Relaxed structures: Au3Al

In Au3Al, every Au atom was replaced by Cu, Zn or Ag. Each began in the structure of Au3Al, and the atoms and the lattice relaxed within its symmetry.

Au3Al (R-3m), relaxed in r2SCAN (our DFT code):
{"group": "R-3m", "cell": {"a": 3.075, "c": 25.299}, "sites": [["Al", "3b", 0, 0, 0.5], ["Au", "3a", 0, 0, 0], ["Au", "6c", 0, 0, 0.242]]}

Au3Al (R-3m), relaxed in PBEsol (our DFT code):
{"group": "R-3m", "cell": {"a": 3.005, "c": 25.656}, "sites": [["Al", "3b", 0, 0, 0.5], ["Au", "3a", 0, 0, 0], ["Au", "6c", 0, 0, 0.2428]]}

Au3Al (R-3m), relaxed in mBEEF (VASP):
{"group": "R-3m", "cell": {"a": 3.041, "c": 25.112}, "sites": [["Al", "3b", 0, 0, 0.5], ["Au", "3a", 0, 0, 0], ["Au", "6c", 0, 0, 0.2424]]}

Au3Al (R-3m), relaxed in r2SCAN+SOC (our DFT code):
{"group": "R-3m", "cell": {"a": 3.048, "c": 25.432}, "sites": [["Al", "3b", 0, 0, 0.5], ["Au", "3a", 0, 0, 0], ["Au", "6c", 0, 0, 0.2423]]}

Au3Al (R-3m), relaxed in HSE06 (our DFT code):
{"group": "R-3m", "cell": {"a": 3.039, "c": 25.779}, "sites": [["Al", "3b", 0, 0, 0.5], ["Au", "3a", 0, 0, 0], ["Au", "6c", 0, 0, 0.2424]]}

Au3Al (R-3m), relaxed in HSE12s (our DFT code):
{"group": "R-3m", "cell": {"a": 3.035, "c": 25.852}, "sites": [["Al", "3b", 0, 0, 0.5], ["Au", "3a", 0, 0, 0], ["Au", "6c", 0, 0, 0.2425]]}

Cu3Al (R-3m), relaxed in r2SCAN (our DFT code):
{"group": "R-3m", "cell": {"a": 2.645, "c": 24.485}, "sites": [["Al", "3b", 0, 0, 0.5], ["Cu", "3a", 0, 0, 0], ["Cu", "6c", 0, 0, 0.251]]}

Cu3Al (R-3m), relaxed in PBEsol (our DFT code):
{"group": "R-3m", "cell": {"a": 2.639, "c": 24.394}, "sites": [["Al", "3b", 0, 0, 0.5], ["Cu", "3a", 0, 0, 0], ["Cu", "6c", 0, 0, 0.2511]]}

Cu3Al (R-3m), relaxed in mBEEF (VASP):
{"group": "R-3m", "cell": {"a": 2.644, "c": 24.349}, "sites": [["Al", "3b", 0, 0, 0.5], ["Cu", "3a", 0, 0, 0], ["Cu", "6c", 0, 0, 0.2512]]}

Cu3Al (R-3m), relaxed in r2SCAN+SOC (our DFT code):
{"group": "R-3m", "cell": {"a": 2.645, "c": 24.483}, "sites": [["Al", "3b", 0, 0, 0.5], ["Cu", "3a", 0, 0, 0], ["Cu", "6c", 0, 0, 0.251]]}

Cu3Al (R-3m), relaxed in HSE06 (our DFT code):
{"group": "R-3m", "cell": {"a": 2.675, "c": 24.877}, "sites": [["Al", "3b", 0, 0, 0.5], ["Cu", "3a", 0, 0, 0], ["Cu", "6c", 0, 0, 0.2506]]}

Cu3Al (R-3m), relaxed in HSE12s (our DFT code):
{"group": "R-3m", "cell": {"a": 2.683, "c": 25.008}, "sites": [["Al", "3b", 0, 0, 0.5], ["Cu", "3a", 0, 0, 0], ["Cu", "6c", 0, 0, 0.2506]]}

Zn3Al (R-3m), relaxed in mBEEF (VASP):
{"group": "R-3m", "cell": {"a": 2.785, "c": 26.691}, "sites": [["Al", "3b", 0, 0, 0.5], ["Zn", "3a", 0, 0, 0], ["Zn", "6c", 0, 0, 0.25]]}

Zn3Al (R-3m), relaxed in r2SCAN+SOC (our DFT code):
{"group": "R-3m", "cell": {"a": 2.813, "c": 25.945}, "sites": [["Al", "3b", 0, 0, 0.5], ["Zn", "3a", 0, 0, 0], ["Zn", "6c", 0, 0, 0.2512]]}

Zn3Al (R-3m), relaxed in HSE06 (our DFT code):
{"group": "R-3m", "cell": {"a": 2.83, "c": 26.791}, "sites": [["Al", "3b", 0, 0, 0.5], ["Zn", "3a", 0, 0, 0], ["Zn", "6c", 0, 0, 0.2515]]}

Zn3Al (R-3m), relaxed in HSE12s (our DFT code):
{"group": "R-3m", "cell": {"a": 2.838, "c": 26.952}, "sites": [["Al", "3b", 0, 0, 0.5], ["Zn", "3a", 0, 0, 0], ["Zn", "6c", 0, 0, 0.2513]]}

Ag3Al (R-3m), relaxed in mBEEF (VASP):
{"group": "R-3m", "cell": {"a": 2.927, "c": 27.232}, "sites": [["Ag", "3a", 0, 0, 0], ["Ag", "6c", 0, 0, 0.2449], ["Al", "3b", 0, 0, 0.5]]}

Ag3Al (R-3m), relaxed in r2SCAN+SOC (our DFT code):
{"group": "R-3m", "cell": {"a": 2.908, "c": 27.509}, "sites": [["Ag", "3a", 0, 0, 0], ["Ag", "6c", 0, 0, 0.2466], ["Al", "3b", 0, 0, 0.5]]}

Ag3Al (R-3m), relaxed in HSE06 (our DFT code):
{"group": "R-3m", "cell": {"a": 2.92, "c": 27.948}, "sites": [["Ag", "3a", 0, 0, 0], ["Ag", "6c", 0, 0, 0.2467], ["Al", "3b", 0, 0, 0.5]]}

Ag3Al (R-3m), relaxed in HSE12s (our DFT code):
{"group": "R-3m", "cell": {"a": 2.918, "c": 28.173}, "sites": [["Ag", "3a", 0, 0, 0], ["Ag", "6c", 0, 0, 0.2469], ["Al", "3b", 0, 0, 0.5]]}

Zn3Al (R-3m), held on the lattice of Au3Al, relaxed in r2SCAN (our DFT code):
{"group": "R-3m", "cell": {"a": 3.076, "c": 25.28}, "sites": [["Al", "3b", 0, 0, 0.5], ["Zn", "3a", 0, 0, 0], ["Zn", "6c", 0, 0, 0.2519]]}

Zn3Al (R-3m), held on the lattice of Au3Al, relaxed in PBEsol (our DFT code):
{"group": "R-3m", "cell": {"a": 3.005, "c": 25.656}, "sites": [["Al", "3b", 0, 0, 0.5], ["Zn", "3a", 0, 0, 0], ["Zn", "6c", 0, 0, 0.2518]]}

Zn3Al (R-3m), held on the lattice of Au3Al, relaxed in mBEEF (VASP):
{"group": "R-3m", "cell": {"a": 3.042, "c": 25.104}, "sites": [["Al", "3b", 0, 0, 0.5], ["Zn", "3a", 0, 0, 0], ["Zn", "6c", 0, 0, 0.2509]]}

Zn3Al (R-3m), held on the lattice of Au3Al, relaxed in r2SCAN+SOC (our DFT code):
{"group": "R-3m", "cell": {"a": 3.048, "c": 25.427}, "sites": [["Al", "3b", 0, 0, 0.5], ["Zn", "3a", 0, 0, 0], ["Zn", "6c", 0, 0, 0.2517]]}

Zn3Al (R-3m), held on the lattice of Au3Al, relaxed in HSE06 (our DFT code):
{"group": "R-3m", "cell": {"a": 3.039, "c": 25.781}, "sites": [["Al", "3b", 0, 0, 0.5], ["Zn", "3a", 0, 0, 0], ["Zn", "6c", 0, 0, 0.2503]]}

Zn3Al (R-3m), held on the lattice of Au3Al, relaxed in HSE12s (our DFT code):
{"group": "R-3m", "cell": {"a": 3.035, "c": 25.855}, "sites": [["Al", "3b", 0, 0, 0.5], ["Zn", "3a", 0, 0, 0], ["Zn", "6c", 0, 0, 0.2502]]}
